Relaxed structures: InGa2AlO6

In InGa2AlO6, every O atom was replaced by S or Se. Each began in the structure of InGa2AlO6, and the atoms and the lattice relaxed within its symmetry.

InGa2AlS6 (Cm), relaxed in PBEsol (VASP):
{"group": "Cm", "cell": {"a": 15.812, "b": 3.686, "c": 7.07, "beta": 101.96}, "sites": [["Al", "2a", 0.408, 0.5, 0.2033], ["Ga", "2a", 0.0845, 0, 0.8089], ["Ga", "2a", 0.3466, 0, 0.7015], ["In", "2a", 0.1569, 0.5, 0.3277], ["S", "2a", 0.0017, 0.5, 0.7148], ["S", "2a", 0.176, 0, 0.5881], ["S", "2a", 0.1798, 0, 0.0941], ["S", "2a", 0.3232, 0.5, 0.9007], ["S", "2a", 0.3336, 0.5, 0.449], ["S", "2a", 0.4897, 0, 0.2119]]}

InGa2AlSe6 (Cm), relaxed in PBEsol (VASP):
{"group": "Cm", "cell": {"a": 16.649, "b": 3.87, "c": 7.455, "beta": 101.99}, "sites": [["Al", "2a", 0.4085, 0.5, 0.2066], ["Ga", "2a", 0.0841, 0, 0.8145], ["Ga", "2a", 0.3491, 0, 0.7103], ["In", "2a", 0.1553, 0.5, 0.3332], ["Se", "2a", 0.0014, 0.5, 0.6971], ["Se", "2a", 0.1765, 0, 0.5914], ["Se", "2a", 0.182, 0, 0.0997], ["Se", "2a", 0.3178, 0.5, 0.905], ["Se", "2a", 0.3342, 0.5, 0.4533], ["Se", "2a", 0.4912, 0, 0.1889]]}
